Trigonal Mg3Zn3S5Se from first principles

This crystal was built from Cd3Zn3S5Se (P3m1; itself made from ZnS by substitution) by replacing Cd by Mg.

Structure relaxed by PBEsol in the program VASP. Also run on that structure: the hybrid HSE06@PBE (GPAW). Relaxed separately: the machine-learned potential PET-OMat-S.

Computing times, on virtual CPUs of a shared server
Method | k-points | One run
PBEsol (VASP) | 7×7×1 | not given
HSE06@PBE (GPAW) | 4×4×1 | 99 s on 4 CPUs
PET-OMat-S | n/a | under 1 s on 1 CPU
One run is the wall time to compute the 12-atom cell from scratch, at fixed geometry with those k-points, plus any analysis of its bands, orbitals and charges, which differs between methods.

The formation energy's elemental references include the S8 molecule.

data_Mg3Zn3S5Se
_symmetry_space_group_name_H-M 'P3m1'
_symmetry_Int_Tables_number 156
_cell_length_a 3.925
_cell_length_b 3.925
_cell_length_c 19.255
_cell_angle_alpha 90
_cell_angle_beta 90
_cell_angle_gamma 120
loop_
_atom_site_label
_atom_site_fract_x
_atom_site_fract_y
_atom_site_fract_z
S1 0.6667 0.3333 0.0498
S2 0.3333 0.6667 0.5358
S3 0.3333 0.6667 0.2076
S4 0.6667 0.3333 0.7065
S5 0 0 0.3779
Zn1 0.6667 0.3333 0.1705
Zn2 0.6667 0.3333 0.8268
Zn3 0 0 0.4984
Se1 0 0 0.8723
Mg1 0.3333 0.6667 0.6632
Mg2 0.3333 0.6667 0.335
Mg3 0 0 0.0063

Property | Method and value
Band gap (eV) | PBEsol gives 1.75, HSE06@PBE gives 2.88
Formation energy (eV/atom) | PBEsol gives −1.071, PET-OMat-S gives −1.086
Volume per atom (Å³) | PBEsol gives 21.40, PET-OMat-S gives 22.24
Bulk modulus (GPa) | PET-OMat-S gives 58
Harmonic-mean electron mass (m_e) | PBEsol gives 0.183
Harmonic-mean hole mass (m_e) | PBEsol gives 0.42

In PBEsol the gap is direct; the valence edge is mainly Se p; the conduction edge is mainly Zn s and S s. Local-orbital rev-vdW-DF2 in the program CP2K has no result, as it failed a test of convergence.

At 0 K, PET-OMat-S finds no imaginary vibration in a supercell of 48 atoms.